Relaxed structures: TiS3

In TiS3, one Ti atom in 8 was replaced by Zn, Ga or Re. All runs used one cell of 32 atoms, in which the atoms and the lattice relaxed.

Zn substituting for Ti in TiS3 (P21/m), 1 in 8, relaxed in r2SCAN+D3(BJ) (our DFT code):
32
Lattice="-5.0252 6.8116 0.0277 -5.0252 -6.8116 0.0277 3.7988 0 8.7832" pbc="T T T"
S -3.29 -2.138 1.306
S -8.315 0.435 1.333
S -5.182 -2.649 1.616
S -5.378 0.837 1.586
S -3.354 0.943 1.594
S -0.157 0.947 1.588
S -3.354 4.166 1.594
S -5.378 4.272 1.586
Ti -4.324 -0.838 3.1
Ti -4.324 5.946 3.1
Ti -4.431 2.554 3.161
Zn -4.775 -4.257 3.463
S -1.852 -4.257 3.92
S -6.895 -0.887 3.991
S -1.87 -0.816 3.963
S -2.062 2.554 4.05
S -4.366 -2.49 4.904
S -4.413 0.829 4.893
S 0.659 0.787 4.877
S -4.413 4.279 4.893
Ti -1.88 -2.567 5.71
Ti -6.905 0.864 5.737
Ti -1.927 0.839 5.779
Ti -1.927 4.27 5.779
S -2.87 -4.257 7.23
S -0.839 -4.257 7.196
S -5.879 -0.856 7.234
S -0.854 -0.847 7.207
S 2.141 -0.803 7.242
S -0.863 2.554 7.204
S -2.884 -0.9 7.27
S -2.893 2.554 7.34

Zn substituting for Ti in TiS3 (P21/m), 1 in 8, relaxed in rVV10 (our DFT code):
32
Lattice="-5.0966 6.9101 0.0046 -5.0966 -6.9101 0.0046 3.8937 0 8.8931" pbc="T T T"
S -3.294 -2.148 1.296
S -8.391 0.42 1.301
S -5.223 -2.663 1.579
S -5.423 0.862 1.575
S -0.126 0.935 1.574
S -3.368 0.966 1.584
S -3.368 4.216 1.584
S -5.423 4.321 1.575
Ti -4.36 -0.844 3.105
Ti -4.36 6.027 3.105
Ti -4.465 2.591 3.176
Zn -4.836 -4.319 3.468
S -1.85 -4.319 3.96
S -6.969 -0.901 4.005
S -1.873 -0.827 4.001
S -2.077 2.591 4.096
S -4.408 -2.518 4.929
S -4.458 0.841 4.925
S 0.689 0.791 4.924
S -4.458 4.342 4.925
Ti -1.89 -2.604 5.766
Ti -1.941 0.849 5.841
Ti -6.987 0.877 5.771
Ti -1.941 4.334 5.841
S -2.903 -4.319 7.304
S -0.84 -4.319 7.274
S -5.956 -0.869 7.295
S -2.922 -0.914 7.337
S -0.859 -0.859 7.291
S 2.174 -0.813 7.332
S -0.861 2.591 7.278
S -2.923 2.591 7.426

Zn substituting for Ti in TiS3 (P21/m), 1 in 8, relaxed in vdW-DF3-opt2 (Quantum ESPRESSO):
32
Lattice="-4.996 6.8049 0.0315 -4.996 -6.8049 0.0315 3.7699 0 8.7603" pbc="T T T"
S -3.254 -2.116 1.285
S -8.25 0.415 1.316
S -5.173 -2.635 1.601
S -5.371 0.849 1.571
S -3.316 0.948 1.584
S -0.177 0.934 1.569
S -3.316 4.155 1.584
S -5.371 4.255 1.571
Ti -4.309 -0.823 3.08
Ti -4.412 2.552 3.143
Ti -4.309 5.927 3.08
Zn -4.718 -4.253 3.436
S -1.87 -4.253 3.901
S -6.857 -0.885 3.982
S -1.861 -0.816 3.95
S -2.058 2.552 4.04
S -4.352 -2.474 4.91
S -4.395 0.833 4.895
S 0.644 0.773 4.879
S -4.395 4.271 4.895
Ti -1.878 -2.561 5.713
Ti -6.874 0.86 5.745
Ti -1.916 0.841 5.78
Ti -1.916 4.263 5.78
S -2.875 -4.253 7.24
S -0.815 -4.253 7.182
S -5.823 -0.855 7.233
S -0.827 -0.847 7.201
S 2.109 -0.802 7.24
S -0.833 2.552 7.198
S -2.887 -0.899 7.271
S -2.893 2.552 7.349

Zn substituting for Ti in TiS3 (P21/m), 1 in 8, relaxed in r2SCAN+D3(BJ)-ATM (our DFT code):
32
Lattice="-5.0398 6.8218 0.0232 -5.0398 -6.8218 0.0232 3.818 0 8.8416" pbc="T T T"
S -3.295 -2.134 1.325
S -8.335 0.429 1.348
S -5.186 -2.652 1.635
S -5.384 0.839 1.607
S -3.36 0.946 1.62
S -0.146 0.947 1.612
S -3.36 4.17 1.62
S -5.384 4.278 1.607
Ti -4.33 -0.838 3.123
Ti -4.33 5.954 3.123
Ti -4.438 2.558 3.187
Zn -4.793 -4.264 3.487
S -1.846 -4.264 3.949
S -6.909 -0.888 4.013
S -1.869 -0.817 3.99
S -2.064 2.558 4.078
S -4.373 -2.494 4.925
S -4.422 0.829 4.917
S 0.666 0.789 4.902
S -4.422 4.287 4.917
Ti -1.88 -2.571 5.735
Ti -1.929 0.839 5.805
Ti -6.92 0.865 5.758
Ti -1.929 4.277 5.805
S -0.843 -4.264 7.226
S -0.861 -0.849 7.241
S -0.866 2.558 7.233
S -2.874 -4.264 7.254
S -5.901 -0.857 7.265
S -2.892 -0.901 7.289
S 2.148 -0.804 7.266
S -2.897 2.558 7.365

Zn substituting for Ti in TiS3 (P21/m), 1 in 8, relaxed in HSE06+D3(BJ) (our DFT code):
32
Lattice="-4.9004 6.7161 0.031 -4.9004 -6.7161 0.031 3.6977 0 8.6076" pbc="T T T"
S -3.217 -2.126 1.224
S -8.118 0.447 1.255
S -5.277 0.817 1.527
S -3.26 0.91 1.543
S -0.185 0.977 1.519
S -3.26 4.127 1.543
S -5.277 4.221 1.527
S -5.085 -2.656 1.55
Ti -4.24 -0.833 3.018
Ti 0.66 -0.846 2.987
Ti -4.332 2.519 3.069
Zn -4.529 -4.198 3.419
S -1.847 -4.198 3.829
S -6.731 -0.87 3.908
S -1.831 -0.809 3.877
S -1.997 2.519 3.96
S -4.274 -2.419 4.847
S 0.626 0.74 4.816
S -4.312 0.825 4.797
S -4.312 4.212 4.797
Ti -1.842 -2.523 5.627
Ti -6.742 0.844 5.658
Ti -1.879 0.831 5.684
Ti -1.879 4.206 5.684
S -2.821 -4.198 7.134
S -0.798 -4.198 7.067
S -5.7 -0.845 7.11
S -0.8 -0.834 7.079
S -0.817 2.519 7.094
S -2.818 -0.885 7.183
S 2.082 -0.794 7.152
S -2.84 2.519 7.227

Ga substituting for Ti in TiS3 (P21/m), 1 in 8, spin-polarized, relaxed in r2SCAN+D3(BJ) (our DFT code):
32
Lattice="-5.0151 6.8692 0.0094 -5.0151 -6.8692 0.0094 3.8235 0 8.7742" pbc="T T T"
S -3.251 -2.135 1.313
S -8.266 0.417 1.323
S -5.342 0.848 1.539
S -5.342 4.304 1.539
S -5.148 -2.687 1.609
S -3.314 0.973 1.601
S -0.133 0.969 1.599
S -3.314 4.179 1.601
Ti -4.302 -0.812 3.041
Ti -4.302 5.964 3.041
Ti -4.423 2.576 3.106
Ga -4.766 -4.293 3.48
S -1.862 -4.293 3.891
S -1.845 -0.827 3.949
S -6.86 -0.891 3.959
S -2.024 2.576 4.051
S -4.349 -2.506 4.87
S -4.386 0.847 4.85
S 0.666 0.788 4.86
S -4.386 4.305 4.85
Ti -1.854 -2.592 5.683
Ti -6.869 0.875 5.692
Ti -1.899 0.83 5.768
Ti -1.899 4.322 5.768
S -2.847 -4.293 7.209
S -0.817 -4.293 7.152
S -2.886 -0.909 7.216
S -0.855 -0.873 7.21
S -5.871 -0.845 7.22
S 2.129 -0.809 7.207
S -0.839 2.576 7.185
S -2.868 2.576 7.311

Ga substituting for Ti in TiS3 (P21/m), 1 in 8, spin-polarized, relaxed in rVV10 (our DFT code) (doubtful):
32
Lattice="-5.0822 6.9609 -0.0137 -5.0822 -6.9609 -0.0137 3.9153 0 8.8857" pbc="T T T"
S -3.25 -2.125 1.309
S -8.332 0.385 1.295
S -5.381 0.875 1.529
S -5.381 4.346 1.529
S -5.182 -2.694 1.572
S -3.322 1.002 1.582
S -0.1 0.953 1.586
S -3.322 4.219 1.582
Ti -4.328 -0.815 3.049
Ti -4.328 6.036 3.049
Ti -4.448 2.61 3.129
Ga -4.824 -4.351 3.458
S -1.855 -4.351 3.925
S -6.929 -0.907 3.973
S -1.847 -0.833 3.987
S -2.042 2.61 4.097
S -4.388 -2.535 4.895
S 0.695 0.794 4.909
S -4.427 0.856 4.89
S -4.427 4.365 4.89
Ti -1.868 -2.628 5.74
Ti -6.95 0.888 5.727
Ti -1.912 0.84 5.834
Ti -1.912 4.381 5.834
S -0.82 -4.351 7.233
S -2.881 -4.351 7.283
S -5.945 -0.855 7.285
S -2.925 -0.924 7.285
S -0.862 -0.885 7.299
S 2.158 -0.816 7.298
S -0.838 2.61 7.264
S -2.898 2.61 7.403

Ga substituting for Ti in TiS3 (P21/m), 1 in 8, spin-polarized, relaxed in r2SCAN+D3(BJ)-ATM (our DFT code):
32
Lattice="-5.0295 6.8774 0.0093 -5.0295 -6.8774 0.0093 3.8346 0 8.8285" pbc="T T T"
S -3.266 -2.132 1.337
S -8.295 0.413 1.347
S -5.161 -2.688 1.631
S -5.354 0.849 1.564
S -3.327 0.976 1.63
S -0.131 0.969 1.622
S -3.327 4.182 1.63
S -5.354 4.309 1.564
Ti -4.315 -0.813 3.068
Ti -4.437 2.579 3.136
Ti -4.315 5.971 3.068
Ga -4.79 -4.298 3.507
S -1.86 -4.298 3.921
S -6.88 -0.892 3.986
S -1.85 -0.828 3.977
S -2.031 2.579 4.08
S -4.36 -2.511 4.893
S -4.397 0.847 4.879
S 0.67 0.791 4.884
S -4.397 4.311 4.879
Ti -1.857 -2.596 5.71
Ti -6.886 0.877 5.719
Ti -1.903 0.83 5.796
Ti -1.903 4.328 5.796
S -2.853 -4.298 7.232
S -0.823 -4.298 7.186
S -2.89 -0.909 7.246
S -0.859 -0.874 7.24
S -5.888 -0.845 7.249
S 2.14 -0.81 7.236
S -0.845 2.579 7.217
S -2.875 2.579 7.336

Re substituting for Ti in TiS3 (P21/m), 1 in 8, spin-polarized, relaxed in r2SCAN+D3(BJ) (our DFT code) (doubtful):
32
Lattice="-4.951 6.7221 -0.0148 -4.951 -6.7221 -0.0148 3.8152 0 8.8076" pbc="T T T"
S -3.282 -2.588 1.53
S -5.3 0.8 1.528
S -3.269 0.803 1.501
S -8.233 0.908 1.515
S -5.3 4.241 1.528
S -3.269 4.238 1.501
S -5.287 -2.587 1.554
S -0.336 0.906 1.569
Ti -4.276 2.521 2.983
Re -4.278 -4.201 3.11
Ti -4.277 -0.889 3.06
Ti 0.674 -0.792 3.075
S -1.893 -4.201 3.934
S -6.759 -0.84 3.937
S -1.724 2.521 3.936
S -1.808 -0.84 3.952
S -4.28 0.872 4.779
S -4.28 4.17 4.779
S -4.283 -2.512 4.85
S 0.668 0.831 4.865
Ti -1.818 -2.516 5.737
Ti -6.769 0.835 5.722
Ti -1.806 0.842 5.743
Ti -1.806 4.2 5.743
S -0.781 -4.201 7.208
S -5.732 -0.836 7.22
S -0.781 -0.845 7.235
S -2.809 -4.201 7.273
S -2.812 -0.84 7.278
S 2.139 -0.841 7.293
S -2.826 2.521 7.253
S -0.797 2.521 7.259

Re substituting for Ti in TiS3 (P21/m), 1 in 8, spin-polarized, relaxed in rVV10 (our DFT code) (doubtful):
32
Lattice="-5.0171 6.8033 -0.0493 -5.0171 -6.8033 -0.0493 3.9271 0 8.9177" pbc="T T T"
S -5.319 -2.609 1.513
S -3.267 -2.612 1.504
S -5.331 0.813 1.498
S -3.256 0.817 1.485
S -8.284 0.911 1.454
S -5.331 4.289 1.498
S -3.256 4.285 1.485
S -0.301 0.908 1.562
Ti -4.296 -0.904 3.044
Ti -4.296 2.551 2.971
Re -4.299 -4.252 3.103
Ti 0.721 -0.797 3.093
S -6.817 -0.851 3.932
S -1.878 -4.252 3.964
S -1.8 -0.85 3.981
S -1.721 2.551 3.968
S -4.31 0.881 4.794
S -4.31 4.222 4.794
S -4.314 -2.54 4.868
S 0.704 0.839 4.917
Ti -6.835 0.847 5.741
Ti -1.818 -2.548 5.79
Ti -1.811 0.848 5.794
Ti -1.811 4.255 5.794
S -2.835 -4.252 7.338
S -0.772 -4.252 7.284
S -0.776 -0.854 7.309
S -5.793 -0.846 7.259
S -2.841 -0.85 7.342
S -2.852 2.551 7.317
S -0.789 2.551 7.322
S 2.176 -0.851 7.392

Re substituting for Ti in TiS3 (P21/m), 1 in 8, spin-polarized, relaxed in r2SCAN+D3(BJ)-ATM (our DFT code):
32
Lattice="-4.963 6.7302 -0.0083 -4.963 -6.7302 -0.0083 3.8128 0 8.8583" pbc="T T T"
S -3.288 0.804 1.533
S -3.288 4.244 1.533
S -5.304 -2.592 1.586
S -3.3 -2.592 1.564
S -5.318 0.8 1.557
S -8.263 0.91 1.556
S -0.341 0.909 1.595
S -5.318 4.247 1.557
Ti -4.295 2.524 3.015
Re -4.295 -4.206 3.144
Ti -4.294 -0.889 3.094
Ti 0.669 -0.793 3.102
S -1.906 -4.206 3.965
S -6.781 -0.841 3.974
S -1.818 -0.841 3.982
S -1.732 2.524 3.966
S -4.296 0.873 4.811
S -4.296 4.174 4.811
S -4.299 -2.515 4.883
S 0.664 0.832 4.892
Ti -1.827 -2.516 5.767
Ti -6.79 0.834 5.758
Ti -1.814 0.845 5.774
Ti -1.814 4.202 5.774
S -0.788 -4.206 7.237
S -2.816 -4.206 7.302
S -5.755 -0.837 7.263
S -2.823 -0.841 7.305
S -0.792 -0.846 7.271
S 2.14 -0.842 7.313
S -2.833 2.524 7.287
S -0.804 2.524 7.295
